Orthorhombic IrPd5Ni6 from first principles

This crystal was derived from CoPd5Ni6 (Pmm2; itself made from Ni by substitution) by replacing Co by Ir.

How was it computed?
Structure relaxed by PBEsol in the program VASP. Also run on that structure: r2SCAN (VASP). Relaxed separately: the machine-learned potential MACE-MPA-0.

Computing times, on virtual CPUs of a shared Intel Xeon server
Method | k-points | One run
PBEsol (VASP) | 12×7×2 | 3.3 min on 12 CPUs
r2SCAN (VASP) | 12×7×2 | 8.3 min on 16 CPUs
MACE-MPA-0 | n/a | under 1 s on 1 CPU
One run is the wall time to compute the 12-atom cell from scratch, at fixed geometry with those k-points, plus any analysis of its bands, orbitals and charges, which differs between methods.

The spins were started parallel, and another order may lie lower.

What does the calculation predict?
Method | Formation energy (eV/atom) | Spin moment per atom (μB) | Volume per atom (Å³) | Bulk modulus (GPa)
PBEsol | 0.075 | 0.50 | 12.62 | n/a
MACE-MPA-0 | 0.063 | n/a | 13.23 | 182
r2SCAN | n/a | 0.59 | n/a | n/a

It has no band gap in PBEsol, and the states at the Fermi level are mainly Ni d and Pd d.

What is known of its stability?
At 0 K, MACE-MPA-0 finds no imaginary vibration at the zone centre. In PBEsol it is unstable against its elements.

Where are the atoms?
{"space_group": "Pmm2 (No. 25)", "abc_angstrom": [2.642, 4.264, 13.44], "angles": [90, 90, 90], "sites": [["Ir", "1a", 0, 0, 0.6081], ["Ni", "1b", 0, 0.5, 0.7156], ["Ni", "1c", 0.5, 0, 0.7673], ["Ni", "1d", 0.5, 0.5, 0.5636], ["Ni", "1c", 0.5, 0, 0.4473], ["Ni", "1a", 0, 0, 0.2875], ["Ni", "1b", 0, 0.5, 0.0525], ["Pd", "1d", 0.5, 0.5, 0.878], ["Pd", "1a", 0, 0, 0.9389], ["Pd", "1b", 0, 0.5, 0.401], ["Pd", "1d", 0.5, 0.5, 0.2263], ["Pd", "1c", 0.5, 0, 0.1137]]}